Relaxed structures: Y2PTe

In Y2PTe, every P atom was replaced by As or Sb. Each began in the structure of Y2PTe, and the atoms and the lattice relaxed within its symmetry.

Y2PTe (R-3m), relaxed in optB88-vdW (VASP):
{"group": "R-3m", "cell": {"a": 4.117, "c": 21.106}, "sites": [["P", "3a", 0, 0, 0], ["Te", "3b", 0, 0, 0.5], ["Y", "6c", 0, 0, 0.2631]]}

Y2PTe (R-3m), relaxed in SCAN (VASP):
{"group": "R-3m", "cell": {"a": 4.119, "c": 21.088}, "sites": [["P", "3a", 0, 0, 0], ["Te", "3b", 0, 0, 0.5], ["Y", "6c", 0, 0, 0.2632]]}

Y2PTe (R-3m), relaxed in r2SCAN-L (VASP):
{"group": "R-3m", "cell": {"a": 4.112, "c": 21.067}, "sites": [["P", "3a", 0, 0, 0], ["Te", "3b", 0, 0, 0.5], ["Y", "6c", 0, 0, 0.2633]]}

Y2AsTe (R-3m), relaxed in optB88-vdW (VASP):
{"group": "R-3m", "cell": {"a": 4.196, "c": 21.181}, "sites": [["As", "3a", 0, 0, 0], ["Te", "3b", 0, 0, 0.5], ["Y", "6c", 0, 0, 0.2607]]}

Y2AsTe (R-3m), relaxed in SCAN (VASP):
{"group": "R-3m", "cell": {"a": 4.19, "c": 21.184}, "sites": [["As", "3a", 0, 0, 0], ["Te", "3b", 0, 0, 0.5], ["Y", "6c", 0, 0, 0.261]]}

Y2AsTe (R-3m), relaxed in r2SCAN-L (VASP):
{"group": "R-3m", "cell": {"a": 4.189, "c": 21.151}, "sites": [["As", "3a", 0, 0, 0], ["Te", "3b", 0, 0, 0.5], ["Y", "6c", 0, 0, 0.2609]]}

Y2SbTe (R-3m), relaxed in optB88-vdW (VASP):
{"group": "R-3m", "cell": {"a": 4.37, "c": 21.451}, "sites": [["Sb", "3a", 0, 0, 0], ["Te", "3b", 0, 0, 0.5], ["Y", "6c", 0, 0, 0.2539]]}

Y2SbTe (R-3m), relaxed in SCAN (VASP):
{"group": "R-3m", "cell": {"a": 4.364, "c": 21.455}, "sites": [["Sb", "3a", 0, 0, 0], ["Te", "3b", 0, 0, 0.5], ["Y", "6c", 0, 0, 0.2544]]}

Y2SbTe (R-3m), relaxed in r2SCAN-L (VASP):
{"group": "R-3m", "cell": {"a": 4.365, "c": 21.446}, "sites": [["Sb", "3a", 0, 0, 0], ["Te", "3b", 0, 0, 0.5], ["Y", "6c", 0, 0, 0.2543]]}

Y2SbTe (R-3m), relaxed in HSE06 (our DFT code):
{"group": "R-3m", "cell": {"a": 4.36, "c": 21.387}, "sites": [["Sb", "3a", 0, 0, 0], ["Te", "3b", 0, 0, 0.5], ["Y", "6c", 0, 0, 0.2541]]}

Y2SbTe (R-3m), relaxed in LDA (SIESTA):
{"group": "R-3m", "cell": {"a": 4.279, "c": 20.953}, "sites": [["Sb", "3a", 0, 0, 0], ["Te", "3b", 0, 0, 0.5], ["Y", "6c", 0, 0, 0.2532]]}

Y2AsTe (R-3m), held on the lattice of Y2PTe, relaxed in r2SCAN (our DFT code):
{"group": "R-3m", "cell": {"a": 4.126, "c": 21.126}, "sites": [["As", "3a", 0, 0, 0], ["Te", "3b", 0, 0, 0.5], ["Y", "6c", 0, 0, 0.2605]]}

Y2AsTe (R-3m), held on the lattice of Y2PTe, relaxed in PBEsol (our DFT code):
{"group": "R-3m", "cell": {"a": 4.066, "c": 20.877}, "sites": [["As", "3a", 0, 0, 0], ["Te", "3b", 0, 0, 0.5], ["Y", "6c", 0, 0, 0.2601]]}

Y2AsTe (R-3m), held on the lattice of Y2PTe, relaxed in optB88-vdW (VASP):
{"group": "R-3m", "cell": {"a": 4.117, "c": 21.106}, "sites": [["As", "3a", 0, 0, 0], ["Te", "3b", 0, 0, 0.5], ["Y", "6c", 0, 0, 0.2603]]}

Y2AsTe (R-3m), held on the lattice of Y2PTe, relaxed in SCAN (VASP):
{"group": "R-3m", "cell": {"a": 4.119, "c": 21.088}, "sites": [["As", "3a", 0, 0, 0], ["Te", "3b", 0, 0, 0.5], ["Y", "6c", 0, 0, 0.2606]]}

Y2AsTe (R-3m), held on the lattice of Y2PTe, relaxed in r2SCAN-L (VASP):
{"group": "R-3m", "cell": {"a": 4.111, "c": 21.07}, "sites": [["As", "3a", 0, 0, 0], ["Te", "3b", 0, 0, 0.5], ["Y", "6c", 0, 0, 0.2605]]}

Y2AsTe (R-3m), held on the lattice of Y2PTe, relaxed in HSE06 (our DFT code):
{"group": "R-3m", "cell": {"a": 4.107, "c": 21.068}, "sites": [["As", "3a", 0, 0, 0], ["Te", "3b", 0, 0, 0.5], ["Y", "6c", 0, 0, 0.2604]]}

Y2AsTe (R-3m), held on the lattice of Y2PTe, relaxed in LDA (SIESTA):
{"group": "R-3m", "cell": {"a": 4.036, "c": 20.678}, "sites": [["As", "3a", 0, 0, 0], ["Te", "3b", 0, 0, 0.5], ["Y", "6c", 0, 0, 0.2599]]}
